Relaxed structures: Zr3S4Se2

One point defect at a time was put into a sheet of Zr3S4Se2: Zr vacancy (site 2 of 2); Se vacancy. The perfect cell has 27 atoms. Its lattice was held, and the atoms relaxed.

A sheet of Zr3S4Se2, relaxed in PBEsol (Quantum ESPRESSO):
27
Lattice="8.301 7.2065 0 -10.3855 3.6029 0 0 0 16.2659" pbc="T T F"
Se 1.724 2.201 6.493
Se 1.029 5.804 6.493
Se 0.334 9.407 6.493
S -1.751 3.399 6.721
S -5.166 4.609 6.716
S 4.524 4.61 6.716
S -2.446 7.003 6.721
S 7.245 7.003 6.721
S 3.829 8.213 6.716
Zr -0.347 1.802 8.133
Zr -3.821 3 8.129
Zr -7.26 4.206 8.137
Zr 2.431 4.206 8.137
Zr -1.042 5.405 8.133
Zr -4.515 6.604 8.129
Zr 5.175 6.604 8.129
Zr 1.736 7.809 8.137
Zr -1.737 9.008 8.133
S -9.329 3.807 9.545
S 0.361 3.807 9.545
S -0.334 7.41 9.545
S -5.914 2.597 9.55
S -6.609 6.2 9.55
S 3.082 6.2 9.55
Se -2.418 1.402 9.773
Se -3.113 5.005 9.773
Se -3.808 8.608 9.773

A neutral Zr vacancy (site 2 of 2) in a sheet of Zr3S4Se2, 27-atom cell, spin-polarized, relaxed in PBEsol (Quantum ESPRESSO):
26
Lattice="8.301 7.2065 0 -10.3855 3.6029 0 0 0 16.2659" pbc="T T F"
Se 1.11 5.83 6.578
S 3.684 8.185 6.627
Se 0.419 9.413 6.578
Se 1.746 2.205 6.731
S -1.77 3.476 6.684
S 4.374 4.543 6.652
S -5.331 4.616 6.652
S 7.256 6.925 6.684
S -2.399 7.012 6.683
Zr -3.796 3.01 7.894
Zr 5.201 6.604 7.894
Zr -4.506 6.605 7.957
Zr -1.029 5.334 8.133
Zr -1.751 9.078 8.133
Zr 1.726 7.807 8.309
Zr -7.284 4.196 8.371
Zr 2.405 4.206 8.371
Se -2.441 1.398 9.535
S -5.749 2.59 9.614
S -9.311 3.73 9.581
S 0.35 3.885 9.581
S -6.463 6.228 9.639
S 3.233 6.267 9.614
S -0.38 7.401 9.583
Se -3.198 4.999 9.688
Se -3.889 8.583 9.688

A neutral Se vacancy in a sheet of Zr3S4Se2, 27-atom cell, spin-polarized, relaxed in PBEsol (Quantum ESPRESSO):
26
Lattice="8.301 7.2065 0 -10.3855 3.6029 0 0 0 16.2659" pbc="T T F"
Se 1.084 5.695 6.485
Se 0.344 9.529 6.485
S 3.84 8.215 6.572
S -1.67 3.327 6.728
S -5.265 4.609 6.702
S 4.433 4.574 6.702
S -2.449 7.002 6.696
S 7.293 7.1 6.728
Zr -3.822 3.007 8.004
Zr 5.176 6.597 8.004
Zr 1.747 7.811 7.98
Zr -1.055 5.418 8.124
Zr -4.514 6.604 8.134
Zr -1.744 8.991 8.124
Zr -7.099 4.016 8.332
Zr 2.51 4.442 8.332
Zr -0.575 1.758 8.364
S -9.313 3.848 9.522
S 0.392 3.774 9.522
S -6.667 6.189 9.518
S -0.304 7.416 9.497
S -5.818 2.483 9.618
S 3.128 6.342 9.618
Se -3.125 4.979 9.746
Se -3.829 8.628 9.746
Se -2.565 1.374 9.831
